Relaxed structures: Sr2NbO4

A uniaxial stress strained Sr2NbO4 along [110]. Positive strain is tensile. Indices refer to the conventional cell of the ordered crystal (I4/mmm). The atoms and the rest of the lattice relaxed, so that the only stress is the imposed one.

Sr2NbO4 (I4/mmm), relaxed in vdW-DF-cx (VASP):
{"group": "I4/mmm", "cell": {"a": 4.028, "c": 12.676}, "sites": [["Nb", "2a", 0, 0, 0], ["O", "4c", 0, 0.5, 0], ["O", "4e", 0, 0, 0.1646], ["Sr", "4e", 0, 0, 0.3542]]}

Sr2NbO4 (I4/mmm), relaxed in r2SCAN+SOC (our DFT code):
{"group": "I4/mmm", "cell": {"a": 4.011, "c": 12.69}, "sites": [["Nb", "2a", 0, 0, 0], ["O", "4c", 0, 0.5, 0], ["O", "4e", 0, 0, 0.1631], ["Sr", "4e", 0, 0, 0.3537]]}

Sr2NbO4 (I4/mmm), relaxed in OFR2 (VASP):
{"group": "I4/mmm", "cell": {"a": 3.996, "c": 12.638}, "sites": [["Nb", "2a", 0, 0, 0], ["O", "4c", 0, 0.5, 0], ["O", "4e", 0, 0, 0.1634], ["Sr", "4e", 0, 0, 0.3539]]}

Sr2NbO4 (I4/mmm), relaxed in HSEsol (our DFT code):
{"group": "I4/mmm", "cell": {"a": 3.998, "c": 12.399}, "sites": [["Nb", "2a", 0, 0, 0], ["O", "4c", 0, 0.5, 0], ["O", "4e", 0, 0, 0.1626], ["Sr", "4e", 0, 0, 0.356]]}

Sr2NbO4 (I4/mmm), -1% uniaxial strain along [110], relaxed in r2SCAN (our DFT code):
{"group": "Fmmm", "cell": {"a": 5.616, "b": 5.7, "c": 12.715}, "sites": [["Nb", "4a", 0, 0, 0], ["O", "8e", 0.25, 0.25, 0], ["O", "8i", 0, 0, 0.1631], ["Sr", "8i", 0, 0, 0.3535]]}

Sr2NbO4 (I4/mmm), -1% uniaxial strain along [110], relaxed in PBEsol (our DFT code):
{"group": "Fmmm", "cell": {"a": 5.591, "b": 5.678, "c": 12.599}, "sites": [["Nb", "4a", 0, 0, 0], ["O", "8e", 0.25, 0.25, 0], ["O", "8i", 0, 0, 0.1636], ["Sr", "8i", 0, 0, 0.3538]]}

Sr2NbO4 (I4/mmm), -1% uniaxial strain along [110], relaxed in r2SCAN+SOC (our DFT code):
{"group": "Fmmm", "cell": {"a": 5.616, "b": 5.7, "c": 12.715}, "sites": [["Nb", "4a", 0, 0, 0], ["O", "8e", 0.25, 0.25, 0], ["O", "8i", 0, 0, 0.1631], ["Sr", "8i", 0, 0, 0.3535]]}

Sr2NbO4 (I4/mmm), -1% uniaxial strain along [110], relaxed in OFR2 (VASP):
{"group": "Fmmm", "cell": {"a": 5.595, "b": 5.681, "c": 12.661}, "sites": [["Nb", "4a", 0, 0, 0], ["O", "8e", 0.25, 0.25, 0], ["O", "8i", 0, 0, 0.1634], ["Sr", "8i", 0, 0, 0.3537]]}

Sr2NbO4 (I4/mmm), -1% uniaxial strain along [110], relaxed in HSE06 (our DFT code):
{"group": "Fmmm", "cell": {"a": 5.641, "b": 5.733, "c": 12.523}, "sites": [["Nb", "4a", 0, 0, 0], ["O", "8e", 0.25, 0.25, 0], ["O", "8i", 0, 0, 0.1621], ["Sr", "8i", 0, 0, 0.3556]]}

Sr2NbO4 (I4/mmm), -1% uniaxial strain along [110], relaxed in HSEsol (our DFT code):
{"group": "Fmmm", "cell": {"a": 5.598, "b": 5.689, "c": 12.412}, "sites": [["Nb", "4a", 0, 0, 0], ["O", "8e", 0.25, 0.25, 0], ["O", "8i", 0, 0, 0.1625], ["Sr", "8i", 0, 0, 0.3558]]}

Sr2NbO4 (I4/mmm), +1% uniaxial strain along [110], relaxed in r2SCAN (our DFT code):
{"group": "Fmmm", "cell": {"a": 5.646, "b": 5.729, "c": 12.665}, "sites": [["Nb", "4a", 0, 0, 0], ["O", "8e", 0.25, 0.25, 0], ["O", "8i", 0, 0, 0.1631], ["Sr", "8i", 0, 0, 0.354]]}

Sr2NbO4 (I4/mmm), +1% uniaxial strain along [110], relaxed in PBEsol (our DFT code):
{"group": "Fmmm", "cell": {"a": 5.619, "b": 5.704, "c": 12.555}, "sites": [["Nb", "4a", 0, 0, 0], ["O", "8e", 0.25, 0.25, 0], ["O", "8i", 0, 0, 0.1637], ["Sr", "8i", 0, 0, 0.3543]]}

Sr2NbO4 (I4/mmm), +1% uniaxial strain along [110], relaxed in r2SCAN+SOC (our DFT code):
{"group": "Fmmm", "cell": {"a": 5.646, "b": 5.729, "c": 12.664}, "sites": [["Nb", "4a", 0, 0, 0], ["O", "8e", 0.25, 0.25, 0], ["O", "8i", 0, 0, 0.1631], ["Sr", "8i", 0, 0, 0.354]]}

Sr2NbO4 (I4/mmm), +1% uniaxial strain along [110], relaxed in OFR2 (VASP):
{"group": "Fmmm", "cell": {"a": 5.624, "b": 5.708, "c": 12.615}, "sites": [["Nb", "4a", 0, 0, 0], ["O", "8e", 0.25, 0.25, 0], ["O", "8i", 0, 0, 0.1634], ["Sr", "8i", 0, 0, 0.3542]]}

Sr2NbO4 (I4/mmm), +1% uniaxial strain along [110], relaxed in HSE06 (our DFT code):
{"group": "Fmmm", "cell": {"a": 5.664, "b": 5.755, "c": 12.492}, "sites": [["Nb", "4a", 0, 0, 0], ["O", "8e", 0.25, 0.25, 0], ["O", "8i", 0, 0, 0.1622], ["Sr", "8i", 0, 0, 0.3559]]}

Sr2NbO4 (I4/mmm), +1% uniaxial strain along [110], relaxed in HSEsol (our DFT code):
{"group": "Fmmm", "cell": {"a": 5.619, "b": 5.711, "c": 12.383}, "sites": [["Nb", "4a", 0, 0, 0], ["O", "8e", 0.25, 0.25, 0], ["O", "8i", 0, 0, 0.1626], ["Sr", "8i", 0, 0, 0.3561]]}

Sr2NbO4 (I4/mmm), +2% uniaxial strain along [110], relaxed in r2SCAN (our DFT code):
{"group": "Fmmm", "cell": {"a": 5.621, "b": 5.786, "c": 12.639}, "sites": [["Nb", "4a", 0, 0, 0], ["O", "8e", 0.25, 0.25, 0], ["O", "8i", 0, 0, 0.1631], ["Sr", "8i", 0, 0, 0.3543]]}

Sr2NbO4 (I4/mmm), +2% uniaxial strain along [110], relaxed in PBEsol (our DFT code):
{"group": "Fmmm", "cell": {"a": 5.593, "b": 5.76, "c": 12.532}, "sites": [["Nb", "4a", 0, 0, 0], ["O", "8e", 0.25, 0.25, 0], ["O", "8i", 0, 0, 0.1637], ["Sr", "8i", 0, 0, 0.3545]]}

Sr2NbO4 (I4/mmm), +2% uniaxial strain along [110], relaxed in vdW-DF-cx (VASP):
{"group": "Fmmm", "cell": {"a": 5.639, "b": 5.81, "c": 12.632}, "sites": [["Nb", "4a", 0, 0, 0], ["O", "8e", 0.25, 0.25, 0], ["O", "8i", 0, 0, 0.1646], ["Sr", "8i", 0, 0, 0.3548]]}

Sr2NbO4 (I4/mmm), +2% uniaxial strain along [110], relaxed in r2SCAN+SOC (our DFT code):
{"group": "Fmmm", "cell": {"a": 5.622, "b": 5.786, "c": 12.638}, "sites": [["Nb", "4a", 0, 0, 0], ["O", "8e", 0.25, 0.25, 0], ["O", "8i", 0, 0, 0.1631], ["Sr", "8i", 0, 0, 0.3543]]}

Sr2NbO4 (I4/mmm), +2% uniaxial strain along [110], relaxed in OFR2 (VASP):
{"group": "Fmmm", "cell": {"a": 5.598, "b": 5.765, "c": 12.591}, "sites": [["Nb", "4a", 0, 0, 0], ["O", "8e", 0.25, 0.25, 0], ["O", "8i", 0, 0, 0.1634], ["Sr", "8i", 0, 0, 0.3545]]}

Sr2NbO4 (I4/mmm), +2% uniaxial strain along [110], relaxed in HSE06 (our DFT code):
{"group": "Fmmm", "cell": {"a": 5.631, "b": 5.812, "c": 12.48}, "sites": [["Nb", "4a", 0, 0, 0], ["O", "8e", 0.25, 0.25, 0], ["O", "8i", 0, 0, 0.1622], ["Sr", "8i", 0, 0, 0.356]]}

Sr2NbO4 (I4/mmm), +2% uniaxial strain along [110], relaxed in HSEsol (our DFT code):
{"group": "Fmmm", "cell": {"a": 5.586, "b": 5.767, "c": 12.371}, "sites": [["Nb", "4a", 0, 0, 0], ["O", "8e", 0.25, 0.25, 0], ["O", "8i", 0, 0, 0.1626], ["Sr", "8i", 0, 0, 0.3563]]}

Sr2NbO4 (I4/mmm), +2% uniaxial strain along [110], other dimensions held, relaxed in r2SCAN (our DFT code):
{"group": "Fmmm", "cell": {"a": 5.672, "b": 5.786, "c": 12.691}, "sites": [["Nb", "4a", 0, 0, 0], ["O", "8e", 0.25, 0.25, 0], ["O", "8i", 0, 0, 0.1627], ["Sr", "8i", 0, 0, 0.3544]]}

Sr2NbO4 (I4/mmm), +2% uniaxial strain along [110], other dimensions held, relaxed in PBEsol (our DFT code):
{"group": "Fmmm", "cell": {"a": 5.647, "b": 5.76, "c": 12.577}, "sites": [["Nb", "4a", 0, 0, 0], ["O", "8e", 0.25, 0.25, 0], ["O", "8i", 0, 0, 0.1633], ["Sr", "8i", 0, 0, 0.3547]]}

Sr2NbO4 (I4/mmm), +2% uniaxial strain along [110], other dimensions held, relaxed in r2SCAN+SOC (our DFT code):
{"group": "Fmmm", "cell": {"a": 5.672, "b": 5.786, "c": 12.69}, "sites": [["Nb", "4a", 0, 0, 0], ["O", "8e", 0.25, 0.25, 0], ["O", "8i", 0, 0, 0.1627], ["Sr", "8i", 0, 0, 0.3544]]}

Sr2NbO4 (I4/mmm), +2% uniaxial strain along [110], other dimensions held, relaxed in OFR2 (VASP):
{"group": "Fmmm", "cell": {"a": 5.652, "b": 5.765, "c": 12.638}, "sites": [["Nb", "4a", 0, 0, 0], ["O", "8e", 0.25, 0.25, 0], ["O", "8i", 0, 0, 0.163], ["Sr", "8i", 0, 0, 0.3546]]}

Sr2NbO4 (I4/mmm), +2% uniaxial strain along [110], other dimensions held, relaxed in HSE06 (our DFT code):
{"group": "Fmmm", "cell": {"a": 5.698, "b": 5.812, "c": 12.507}, "sites": [["Nb", "4a", 0, 0, 0], ["O", "8e", 0.25, 0.25, 0], ["O", "8i", 0, 0, 0.1619], ["Sr", "8i", 0, 0, 0.3563]]}

Sr2NbO4 (I4/mmm), +2% uniaxial strain along [110], other dimensions held, relaxed in HSEsol (our DFT code):
{"group": "Fmmm", "cell": {"a": 5.654, "b": 5.767, "c": 12.398}, "sites": [["Nb", "4a", 0, 0, 0], ["O", "8e", 0.25, 0.25, 0], ["O", "8i", 0, 0, 0.1624], ["Sr", "8i", 0, 0, 0.3566]]}
